Relaxed structures: LaBiAl2O6

In LaBiAl2O6, every La atom was replaced by Sc or Lu. Each began in the structure of LaBiAl2O6, and the atoms and the lattice relaxed within its symmetry.

ScBiAl2O6 (P4/mmm), unstable to distortion according to a learned potential, relaxed in r2SCAN (VASP):
{"group": "P4/mmm", "cell": {"a": 5.221, "c": 3.674}, "sites": [["Al", "2f", 0, 0.5, 0], ["Bi", "1b", 0, 0, 0.5], ["O", "2e", 0, 0.5, 0.5], ["O", "4j", 0.2575, 0.2575, 0], ["Sc", "1d", 0.5, 0.5, 0.5]]}

ScBiAl2O6 (P4/mmm), unstable to distortion according to a learned potential, relaxed in PBEsol (VASP):
{"group": "P4/mmm", "cell": {"a": 5.219, "c": 3.674}, "sites": [["Al", "2f", 0, 0.5, 0], ["Bi", "1b", 0, 0, 0.5], ["O", "2e", 0, 0.5, 0.5], ["O", "4j", 0.2579, 0.2579, 0], ["Sc", "1d", 0.5, 0.5, 0.5]]}

LuBiAl2O6 (P4/mmm), held on the lattice of LaBiAl2O6, relaxed in r2SCAN (VASP):
{"group": "P4/mmm", "cell": {"a": 5.33, "c": 3.774}, "sites": [["Al", "2f", 0, 0.5, 0], ["Bi", "1b", 0, 0, 0.5], ["Lu", "1d", 0.5, 0.5, 0.5], ["O", "2e", 0, 0.5, 0.5], ["O", "4j", 0.2559, 0.2559, 0]]}

LuBiAl2O6 (P4/mmm), held on the lattice of LaBiAl2O6, relaxed in PBEsol (VASP):
{"group": "P4/mmm", "cell": {"a": 5.319, "c": 3.766}, "sites": [["Al", "2f", 0, 0.5, 0], ["Bi", "1b", 0, 0, 0.5], ["Lu", "1d", 0.5, 0.5, 0.5], ["O", "2e", 0, 0.5, 0.5], ["O", "4j", 0.2562, 0.2562, 0]]}
